Computed properties of V3Pd2Pt (P4/mmm)

This crystal was built from V3Rh2Pt (P4/mmm) by replacing Rh by Pd.

How was it computed?
The geometry is from r2SCAN (our DFT code, 500 eV cutoff) under symmetry constraints. Single-point runs followed with RPA@r2SCAN (VASP). Values from the hybrid HSE06 (our DFT code) and PBEsol (our DFT code) follow a separate relaxation.

Computing times, on virtual CPUs of a shared AMD EPYC server
Method | k-points | One run
r2SCAN (our DFT code) | 13×13×3 | 34 s on 1 CPU
r2SCAN (VASP) | 13×13×3 | not given
PBEsol (our DFT code) | 13×13×3 | 23 s on 1 CPU
rSCAN (VASP) | 13×13×3 | not given
MS-PBEl (VASP) | 13×13×3 | not given
HSE06 (our DFT code) | 11×11×3 | 46 s on 4 CPUs
RPA@r2SCAN (VASP) | n/a | not given
One run is the wall time to compute the 6-atom cell from scratch, at fixed geometry with those k-points, plus any analysis of its bands, orbitals and charges, which differs between methods. The RPA's time for a cell covers about twenty starts of its program, on the primitive cell and several k-meshes, which count as one run.

The RPA's numerical error is about 5 meV per atom in a crystal with a clear gap and 15 in one without, or at times three times that, so it doesn't resolve smaller differences. HSE06 tends to make a metal's bands too wide and its moments too large, so a GGA is often nearer to measurement. The density of states is a broadened average over interpolated bands, and can be 20% or more from the value at the Fermi level itself.

Where are the atoms?
The crystal is tetragonal (P4/mmm). Its primitive cell in POSCAR format:
V3Pd2Pt
1.0
2.6729 0 0
0 2.6729 0
0 0 11.69
V Pd Pt
3 2 1
Direct
0 0 0
0 0 0.3338
0 0 0.6662
0.5 0.5 0.1667
0.5 0.5 0.8333
0.5 0.5 0.5

What does the calculation predict?
Formation energy (eV/atom): r2SCAN gives −0.334, HSE06 gives −0.378, PBEsol gives −0.343, RPA@r2SCAN gives −0.378
Volume per atom (Å³): r2SCAN gives 13.92, HSE06 gives 13.76, PBEsol gives 13.67
Bulk modulus (GPa): r2SCAN gives 230, HSE06 gives 238, PBEsol gives 237
Density of states at E_F (states/eV per atom): r2SCAN gives 0.79, HSE06 gives 0.53, PBEsol gives 0.85
Shear modulus (GPa): r2SCAN gives 117, HSE06 gives 115, PBEsol gives 123
Debye temperature from elasticity (K): r2SCAN gives 446, HSE06 gives 443, PBEsol gives 457

It has no band gap in r2SCAN, and the states at the Fermi level are mainly V d. It has none in HSE06 either.

What is known of its stability?
At 0 K, PBEsol finds no imaginary vibration at the zone centre.